Relaxed structures: ScPtNiCu

In ScPtNiCu, every Ni atom was replaced by Co, Pd or Au. Each began in the structure of ScPtNiCu, and the atoms and the lattice relaxed within its symmetry.

ScPtNiCu (Pmmm), relaxed in PBEsol (VASP):
{"group": "Pmmm", "cell": {"a": 3.672, "b": 3.825, "c": 3.907}, "sites": [["Cu", "1g", 0, 0.5, 0.5], ["Ni", "1f", 0.5, 0.5, 0], ["Pt", "1d", 0.5, 0, 0.5], ["Sc", "1a", 0, 0, 0]]}

ScPtNiCu (Pmmm), relaxed in rMS-RPBEl (VASP):
{"group": "Pmmm", "cell": {"a": 3.712, "b": 3.843, "c": 3.938}, "sites": [["Cu", "1g", 0, 0.5, 0.5], ["Ni", "1f", 0.5, 0.5, 0], ["Pt", "1d", 0.5, 0, 0.5], ["Sc", "1a", 0, 0, 0]]}

ScPtCoCu (Pmmm), spin-polarized, relaxed in rMS-RPBEl (VASP):
{"group": "Pmmm", "cell": {"a": 3.773, "b": 3.805, "c": 3.951}, "sites": [["Co", "1f", 0.5, 0.5, 0], ["Cu", "1d", 0.5, 0, 0.5], ["Pt", "1g", 0, 0.5, 0.5], ["Sc", "1a", 0, 0, 0]]}

ScPtPdCu (Pmmm), relaxed in rMS-RPBEl (VASP):
{"group": "Pmmm", "cell": {"a": 3.733, "b": 4.001, "c": 4.031}, "sites": [["Cu", "1g", 0, 0.5, 0.5], ["Pd", "1d", 0.5, 0, 0.5], ["Pt", "1f", 0.5, 0.5, 0], ["Sc", "1a", 0, 0, 0]]}

ScPtAuCu (Pmmm), relaxed in rMS-RPBEl (VASP):
{"group": "Pmmm", "cell": {"a": 3.924, "b": 3.967, "c": 4.075}, "sites": [["Au", "1g", 0, 0.5, 0.5], ["Cu", "1d", 0.5, 0, 0.5], ["Pt", "1f", 0.5, 0.5, 0], ["Sc", "1a", 0, 0, 0]]}

ScPtAuCu (Pmmm), held on the lattice of ScPtNiCu, relaxed in PBEsol (VASP):
{"group": "Pmmm", "cell": {"a": 3.672, "b": 3.825, "c": 3.907}, "sites": [["Au", "1f", 0.5, 0.5, 0], ["Cu", "1g", 0, 0.5, 0.5], ["Pt", "1d", 0.5, 0, 0.5], ["Sc", "1a", 0, 0, 0]]}

ScPtAuCu (Pmmm), held on the lattice of ScPtNiCu, relaxed in rMS-RPBEl (VASP):
{"group": "Pmmm", "cell": {"a": 3.712, "b": 3.843, "c": 3.938}, "sites": [["Au", "1f", 0.5, 0.5, 0], ["Cu", "1g", 0, 0.5, 0.5], ["Pt", "1d", 0.5, 0, 0.5], ["Sc", "1a", 0, 0, 0]]}
